Tetragonal Sc3Pt2In from first principles

The starting structure is a calculated one from the Alexandria database (agm003436117).

Our DFT code relaxed the cell in r2SCAN, with our DFT code's soft PAW datasets, plane waves to 500 eV, Gaussian smearing of 0.1 eV. That geometry also served for the hybrid HSE06 (our DFT code). A copy was also relaxed with PBEsol (our DFT code) and the machine-learned potential PET-OMat-S.

Computing times, on virtual CPUs of a shared AMD EPYC server
Method | k-points | One run
r2SCAN (our DFT code) | 12×12×4 | 64 s on 1 CPU
r2SCAN (VASP) | 12×12×4 | not given
PBEsol (our DFT code) | 12×12×4 | 41 s on 1 CPU
r2SCAN+SOC (our DFT code) | 12×12×4 | 77 s on 2 CPUs
HSE06 (our DFT code) | 11×11×4 | 46 s on 8 CPUs
HISS (our DFT code) | 11×11×4 | 47 s on 8 CPUs
PET-OMat-S | n/a | under 1 s on 1 CPU
One run is the wall time to compute the 6-atom cell from scratch, at fixed geometry with those k-points, plus any analysis of its bands, orbitals and charges, which differs between methods.

HSE06 tends to make a metal's bands too wide and its moments too large, so a GGA is often nearer to measurement. The density of states is a broadened average over interpolated bands, and can be 20% or more from the value at the Fermi level itself.

data_Sc3Pt2In
_symmetry_space_group_name_H-M 'P4/mmm'
_symmetry_Int_Tables_number 123
_cell_length_a 3.324
_cell_length_b 3.324
_cell_length_c 10.518
_cell_angle_alpha 90
_cell_angle_beta 90
_cell_angle_gamma 90
loop_
_atom_site_label
_atom_site_fract_x
_atom_site_fract_y
_atom_site_fract_z
Sc1 0 0 0
Sc2 0 0 0.3034
In1 0.5 0.5 0.5
Pt1 0.5 0.5 0.1574

At 0 K, PBEsol finds no imaginary vibration at the zone centre, though PET-OMat-S finds a vibration that is very soft or unstable.

Property | r2SCAN | HSE06 | PBEsol | PET-OMat-S
Formation energy (eV/atom) | −1.069 | n/a | −0.974 | −0.971
Volume per atom (Å³) | 19.37 | n/a | 18.85 | 19.66
Bulk modulus (GPa) | n/a | n/a | 90 | 100
Density of states at E_F (states/eV per atom) | 0.58 | 0.41 | 0.70 | n/a
Highest phonon at Γ (cm⁻¹) | n/a | n/a | 279 | 260

It has no band gap in r2SCAN. It has none in HSE06 or HISS either.